Relaxed structures: MgCNi3

Hydrostatic pressure was applied to MgCNi3. The atoms and the lattice relaxed at each pressure.

MgCNi3 (Pm-3m), at 3 GPa, relaxed in PBEsol (our DFT code):
{"group": "Pm-3m", "cell": {"a": 3.753}, "sites": [["C", "1b", 0.5, 0.5, 0.5], ["Mg", "1a", 0, 0, 0], ["Ni", "3c", 0, 0.5, 0.5]]}

MgCNi3 (Pm-3m), at 3 GPa, relaxed in LDA (VASP):
{"group": "Pm-3m", "cell": {"a": 3.721}, "sites": [["C", "1b", 0.5, 0.5, 0.5], ["Mg", "1a", 0, 0, 0], ["Ni", "3c", 0, 0.5, 0.5]]}

MgCNi3 (Pm-3m), at 6 GPa, relaxed in PBEsol (our DFT code):
{"group": "Pm-3m", "cell": {"a": 3.736}, "sites": [["C", "1b", 0.5, 0.5, 0.5], ["Mg", "1a", 0, 0, 0], ["Ni", "3c", 0, 0.5, 0.5]]}

MgCNi3 (Pm-3m), at 6 GPa, relaxed in LDA (VASP):
{"group": "Pm-3m", "cell": {"a": 3.705}, "sites": [["C", "1b", 0.5, 0.5, 0.5], ["Mg", "1a", 0, 0, 0], ["Ni", "3c", 0, 0.5, 0.5]]}

MgCNi3 (Pm-3m), at 12 GPa, relaxed in PBEsol (our DFT code):
{"group": "Pm-3m", "cell": {"a": 3.703}, "sites": [["C", "1b", 0.5, 0.5, 0.5], ["Mg", "1a", 0, 0, 0], ["Ni", "3c", 0, 0.5, 0.5]]}

MgCNi3 (Pm-3m), at 12 GPa, relaxed in LDA (VASP):
{"group": "Pm-3m", "cell": {"a": 3.675}, "sites": [["C", "1b", 0.5, 0.5, 0.5], ["Mg", "1a", 0, 0, 0], ["Ni", "3c", 0, 0.5, 0.5]]}
